Crystal record: TaVMoP3 (P-6)

TaVMoP3 was modelled from TaWMoP3 (P-6; itself made from MoP by substitution) by replacing W by V.

We optimised the atoms and lattice with plane-wave PBEsol in VASP, keeping the symmetry. For comparison we relaxed it with the machine-learned potential PET-OMAD-S.

Computing times, on virtual CPUs of a shared server
Method | k-points | One run
PBEsol (VASP) | 8×8×12 | 2.4 min on 1 CPU
PET-OMAD-S | n/a | under 1 s on 1 CPU
One run is the wall time to compute the 6-atom cell from scratch, at fixed geometry with those k-points, plus any analysis of its bands, orbitals and charges, which differs between methods.

The formation energy's elemental references include orthorhombic P. The plasma energy is the unscreened one, from the bands' slopes on the Fermi surface, which was sampled on a fine grid of its own, and not on the k-mesh. It is not the plasmon's energy, which is shifted by transitions between bands. Among metals that have been measured, Drude fits to optical data mostly come within 10% of such values for simple and noble metals. They are up to about 40% lower for transition metals and their compounds, and lower still for strongly correlated ones. The mean over directions is a root mean square. Spin-orbit coupling can matter with Ta: in tests on metals with 5d elements, it lowered the plasma energy by 5% typically and 17% at most. The product ρλ of resistivity and mean free path follows from the Fermi surface alone, which was sampled on a fine grid of its own, and not on the k-mesh. It assumes one mean free path λ for all electrons, and gives neither ρ nor λ by itself. The smaller it is, the less resistivity a thin film's or wire's surfaces add. As a guide to real films it is rough: among metals that have been measured, fits to resistivity against thickness match it for some, and are larger for most, at times tenfold. The mean over directions is a harmonic one. Spin-orbit coupling can matter with Ta: in tests on W and Pt, it raised ρλ by 10 to 25%.

Formation energy (eV/atom): PBEsol gives −0.886, PET-OMAD-S gives −0.913
Volume per atom (Å³): PBEsol gives 14.19, PET-OMAD-S gives 14.14
Drude plasma energy (mean over directions), in eV: PBEsol gives 3.54
Resistivity times mean free path, ρλ (mean over directions), in 10⁻¹⁶ Ω m²: PBEsol gives 15.2

It has no band gap in PBEsol, and the states at the Fermi level are mainly V d and Mo d.

At 0 K, PET-OMAD-S finds no imaginary vibration in a supercell of 12 atoms.

The crystal is hexagonal (P-6). Its primitive cell in fractional coordinates:
a, b, c = 5.54, 5.54, 3.203 Å; α, β, γ = 90°, 90°, 120°
P 0.3438 0.3264 0.5
P 0.6736 0.0173 0.5
P 0.9827 0.6562 0.5
Mo 0 0 0
Ta 0.3333 0.6667 0
V 0.6667 0.3333 0